Crystal record: Ba2PtCuBi2 (P-6m2)

Ba2PtCuBi2 was modelled from Ba2PtCuSb2 (P-6m2) by replacing Sb by Bi.

Method
r2SCAN: meta-GGA DFT (VASP), gave the structure
PBEsol: plane-wave DFT (VASP), relaxed for itself
PET-MAD-S 1.6: machine-learned potential, relaxed for itself
MGGAC: meta-GGA DFT (VASP), at the r2SCAN geometry

Computing times, on virtual CPUs of a shared AMD EPYC server
Method | k-points | One run
r2SCAN (VASP) | 10×10×4 | not given
r2SCAN (GPAW) | 10×10×4 | 2.8 min on 8 CPUs
PBEsol (VASP) | 10×10×4 | not given
rSCAN (VASP) | 10×10×4 | not given
MGGAC (VASP) | 10×10×4 | not given
PET-MAD-S 1.6 | n/a | under 1 s on 1 CPU
One run is the wall time to compute the 6-atom cell from scratch, at fixed geometry with those k-points, plus any analysis of its bands, orbitals and charges, which differs between methods.

MGGAC is a meta-GGA whose exchange comes from a model hole and depends on the kinetic energy density alone. The density of states is a broadened average over interpolated bands, and can be 20% or more from the value at the Fermi level itself.

Properties
Formation energy (eV/atom): r2SCAN gives −0.786, PBEsol gives −0.648, PET-MAD-S 1.6 gives −0.799
Volume per atom (Å³): r2SCAN gives 31.36, PBEsol gives 30.21, PET-MAD-S 1.6 gives 31.16
Bulk modulus (GPa): PET-MAD-S 1.6 gives 49
Density of states within 0.4 eV of E_F (states/eV per atom): r2SCAN gives 0.47, PBEsol gives 0.51, MGGAC gives 0.38

It has no band gap in r2SCAN, and the states at the Fermi level are mainly Pt d and Bi p.

Stability
At 0 K, PET-MAD-S 1.6 finds no imaginary vibration in a supercell of 24 atoms.

Structure
Hexagonal, P-6m2 (No. 187), with a = 4.701 Å, c = 9.832 Å
Cu 1f (2/3, 1/3, 1/2)
Bi 1d (1/3, 2/3, 1/2), 1e (2/3, 1/3, 0)
Ba 2g (0, 0, 0.245)
Pt 1c (1/3, 2/3, 0)